Relaxed structures: MgO

One point defect at a time was put into MgO: O vacancy; Mg interstitial; H interstitial. The perfect cell has 24 atoms. Its lattice was held, and the atoms relaxed.

A neutral O vacancy in MgO (Pm-3n), 24-atom cell, relaxed in PBE (VASP):
{"group": "I-42m", "cell": {"a": 7.958, "c": 11.254}, "sites": [["Mg", "4c", 0, 0.5, 0], ["Mg", "4d", 0, 0.5, 0.25], ["Mg", "8i", 0.1241, 0.1241, 0.8739], ["Mg", "8i", 0.1278, 0.1278, 0.376], ["O", "2a", 0, 0, 0], ["O", "4e", 0, 0, 0.2547], ["O", "16j", 0.123, 0.3732, 0.8746]]}

A neutral Mg interstitial in MgO (Pm-3n), 24-atom cell, relaxed in PBE (VASP):
{"group": "Fm-3", "cell": {"a": 11.254}, "sites": [["Mg", "4b", 0, 0, 0.5], ["Mg", "48h", 0, 0.2493, 0.1251], ["O", "48h", 0, 0.1251, 0.2491]]}

A neutral H interstitial in MgO (Pm-3n), 24-atom cell, spin-polarized, relaxed in PBE (VASP):
25
Lattice="-5.627 0 5.627 0 -5.627 5.627 5.627 0 5.627" pbc="T T T"
O 0 -1.375 2.911
Mg 0 -2.731 4.305
O -1.403 -2.821 5.67
O 1.403 -2.821 5.67
Mg -2.78 -1.388 5.687
Mg 2.78 -1.388 5.687
Mg 0 -2.813 7.08
O -2.825 -0.003 7.11
O 2.825 -0.003 7.11
Mg -1.4 -5.575 8.518
Mg 1.4 -5.575 8.518
O 0 -4.199 8.484
O 0 -1.404 8.511
Mg -1.481 -0.124 8.538
Mg 1.481 -0.124 8.538
O -2.788 -5.602 9.928
O 2.788 -5.602 9.928
Mg 0 -2.831 9.896
Mg -2.796 -4.204 11.337
Mg 2.796 -4.204 11.337
O -1.414 -2.76 11.292
O 1.414 -2.76 11.292
Mg 0 -2.52 12.62
H 0 -4.64 12.868
O 0 -4.275 13.807
